Relaxed structures: BaAg6P2

In BaAg6P2, one Ba atom in 4 was replaced by K or La. All runs used one cell of 36 atoms, in which the atoms and the lattice relaxed.

BaAg6P2 (P4/mmm), relaxed in r2SCAN (our DFT code):
{"group": "P4/mmm", "cell": {"a": 4.336, "c": 9.69}, "sites": [["Ag", "1b", 0, 0, 0.5], ["Ag", "1d", 0.5, 0.5, 0.5], ["Ag", "4i", 0, 0.5, 0.3036], ["Ba", "1a", 0, 0, 0], ["P", "2h", 0.5, 0.5, 0.1666]]}

BaAg6P2 (P4/mmm), relaxed in PBEsol (our DFT code):
{"group": "P4/mmm", "cell": {"a": 4.277, "c": 9.394}, "sites": [["Ag", "1b", 0, 0, 0.5], ["Ag", "1d", 0.5, 0.5, 0.5], ["Ag", "4i", 0, 0.5, 0.2986], ["Ba", "1a", 0, 0, 0], ["P", "2h", 0.5, 0.5, 0.1537]]}

BaAg6P2 (P4/mmm), relaxed in SG4 (VASP):
{"group": "P4/mmm", "cell": {"a": 4.273, "c": 9.326}, "sites": [["Ag", "1b", 0, 0, 0.5], ["Ag", "1d", 0.5, 0.5, 0.5], ["Ag", "4i", 0, 0.5, 0.2969], ["Ba", "1a", 0, 0, 0], ["P", "2h", 0.5, 0.5, 0.149]]}

BaAg6P2 (P4/mmm), relaxed in r2SCAN+SOC (our DFT code):
{"group": "P4/mmm", "cell": {"a": 4.335, "c": 9.69}, "sites": [["Ag", "1b", 0, 0, 0.5], ["Ag", "1d", 0.5, 0.5, 0.5], ["Ag", "4i", 0, 0.5, 0.3037], ["Ba", "1a", 0, 0, 0], ["P", "2h", 0.5, 0.5, 0.1667]]}

BaAg6P2 (P4/mmm), relaxed in HSE06 (our DFT code):
{"group": "P4/mmm", "cell": {"a": 4.377, "c": 9.617}, "sites": [["Ag", "1b", 0, 0, 0.5], ["Ag", "1d", 0.5, 0.5, 0.5], ["Ag", "4i", 0, 0.5, 0.3], ["Ba", "1a", 0, 0, 0], ["P", "2h", 0.5, 0.5, 0.1653]]}

K substituting for Ba in BaAg6P2 (P4/mmm), 1 in 4, relaxed in r2SCAN (our DFT code):
{"group": "I4/mmm", "cell": {"a": 8.76, "c": 18.219}, "sites": [["Ag", "4d", 0, 0.5, 0.25], ["Ag", "4e", 0, 0, 0.2507], ["Ag", "8f", 0.25, 0.25, 0.25], ["Ag", "16n", 0, 0.2467, 0.1464], ["Ag", "16n", 0, 0.2504, 0.3522], ["Ba", "2b", 0, 0, 0.5], ["Ba", "4c", 0, 0.5, 0], ["K", "2a", 0, 0, 0], ["P", "16m", 0.2499, 0.2499, 0.4353]]}

K substituting for Ba in BaAg6P2 (P4/mmm), 1 in 4, relaxed in PBEsol (our DFT code):
{"group": "I4/mmm", "cell": {"a": 8.615, "c": 18.033}, "sites": [["Ag", "4d", 0, 0.5, 0.25], ["Ag", "4e", 0, 0, 0.2507], ["Ag", "8f", 0.25, 0.25, 0.25], ["Ag", "16n", 0, 0.2473, 0.1455], ["Ag", "16n", 0, 0.2505, 0.3534], ["Ba", "2b", 0, 0, 0.5], ["Ba", "4c", 0, 0.5, 0], ["K", "2a", 0, 0, 0], ["P", "16m", 0.2498, 0.2498, 0.4337]]}

K substituting for Ba in BaAg6P2 (P4/mmm), 1 in 4, relaxed in SG4 (VASP):
{"group": "I4/mmm", "cell": {"a": 8.603, "c": 17.984}, "sites": [["Ag", "4d", 0, 0.5, 0.25], ["Ag", "4e", 0, 0, 0.2507], ["Ag", "8f", 0.25, 0.25, 0.25], ["Ag", "16n", 0, 0.2474, 0.1449], ["Ag", "16n", 0, 0.2505, 0.354], ["Ba", "2b", 0, 0, 0.5], ["Ba", "4c", 0, 0.5, 0], ["K", "2a", 0, 0, 0], ["P", "16m", 0.2497, 0.2497, 0.4346]]}

K substituting for Ba in BaAg6P2 (P4/mmm), 1 in 4, relaxed in r2SCAN+SOC (our DFT code):
{"group": "I4/mmm", "cell": {"a": 8.756, "c": 18.215}, "sites": [["Ag", "4d", 0, 0.5, 0.25], ["Ag", "4e", 0, 0, 0.2507], ["Ag", "8f", 0.25, 0.25, 0.25], ["Ag", "16n", 0, 0.2467, 0.1464], ["Ag", "16n", 0, 0.2504, 0.3522], ["Ba", "2b", 0, 0, 0.5], ["Ba", "4c", 0, 0.5, 0], ["K", "2a", 0, 0, 0], ["P", "16m", 0.2499, 0.2499, 0.4352]]}

K substituting for Ba in BaAg6P2 (P4/mmm), 1 in 4, relaxed in HSE06 (our DFT code):
{"group": "I4/mmm", "cell": {"a": 8.823, "c": 18.169}, "sites": [["Ag", "4d", 0, 0.5, 0.25], ["Ag", "4e", 0, 0, 0.2505], ["Ag", "8f", 0.25, 0.25, 0.25], ["Ag", "16n", 0, 0.2469, 0.1442], ["Ag", "16n", 0, 0.2502, 0.3541], ["Ba", "2b", 0, 0, 0.5], ["Ba", "4c", 0, 0.5, 0], ["K", "2a", 0, 0, 0], ["P", "16m", 0.2493, 0.2493, 0.4351]]}

La substituting for Ba in BaAg6P2 (P4/mmm), 1 in 4, relaxed in r2SCAN (our DFT code):
{"group": "I4/mmm", "cell": {"a": 8.559, "c": 19.013}, "sites": [["Ag", "4d", 0, 0.5, 0.25], ["Ag", "4e", 0, 0, 0.2513], ["Ag", "8f", 0.25, 0.25, 0.25], ["Ag", "16n", 0, 0.2476, 0.1476], ["Ag", "16n", 0, 0.2505, 0.3533], ["Ba", "2b", 0, 0, 0.5], ["Ba", "4c", 0, 0.5, 0], ["La", "2a", 0, 0, 0], ["P", "16m", 0.2433, 0.2433, 0.0606]]}

La substituting for Ba in BaAg6P2 (P4/mmm), 1 in 4, relaxed in PBEsol (our DFT code):
{"group": "I4/mmm", "cell": {"a": 8.442, "c": 18.656}, "sites": [["Ag", "4d", 0, 0.5, 0.25], ["Ag", "4e", 0, 0, 0.2516], ["Ag", "8f", 0.25, 0.25, 0.25], ["Ag", "16n", 0, 0.2474, 0.1464], ["Ag", "16n", 0, 0.2508, 0.3546], ["Ba", "2b", 0, 0, 0.5], ["Ba", "4c", 0, 0.5, 0], ["La", "2a", 0, 0, 0], ["P", "16m", 0.2443, 0.2443, 0.0626]]}

La substituting for Ba in BaAg6P2 (P4/mmm), 1 in 4, relaxed in SG4 (VASP):
{"group": "I4/mmm", "cell": {"a": 8.425, "c": 18.619}, "sites": [["Ag", "4d", 0, 0.5, 0.25], ["Ag", "4e", 0, 0, 0.2516], ["Ag", "8f", 0.25, 0.25, 0.25], ["Ag", "16n", 0, 0.2475, 0.1458], ["Ag", "16n", 0, 0.2509, 0.3553], ["Ba", "2b", 0, 0, 0.5], ["Ba", "4c", 0, 0.5, 0], ["La", "2a", 0, 0, 0], ["P", "16m", 0.2445, 0.2445, 0.0623]]}

La substituting for Ba in BaAg6P2 (P4/mmm), 1 in 4, relaxed in r2SCAN+SOC (our DFT code):
{"group": "I4/mmm", "cell": {"a": 8.557, "c": 19.006}, "sites": [["Ag", "4d", 0, 0.5, 0.25], ["Ag", "4e", 0, 0, 0.2514], ["Ag", "8f", 0.25, 0.25, 0.25], ["Ag", "16n", 0, 0.2476, 0.1476], ["Ag", "16n", 0, 0.2505, 0.3532], ["Ba", "2b", 0, 0, 0.5], ["Ba", "4c", 0, 0.5, 0], ["La", "2a", 0, 0, 0], ["P", "16m", 0.2433, 0.2433, 0.0607]]}

La substituting for Ba in BaAg6P2 (P4/mmm), 1 in 4, relaxed in HSE06 (our DFT code):
{"group": "I4/mmm", "cell": {"a": 8.594, "c": 19.044}, "sites": [["Ag", "4d", 0, 0.5, 0.25], ["Ag", "4e", 0, 0, 0.2513], ["Ag", "8f", 0.25, 0.25, 0.25], ["Ag", "16n", 0, 0.2467, 0.1453], ["Ag", "16n", 0, 0.2506, 0.3554], ["Ba", "2b", 0, 0, 0.5], ["Ba", "4c", 0, 0.5, 0], ["La", "2a", 0, 0, 0], ["P", "16m", 0.2438, 0.2438, 0.0603]]}
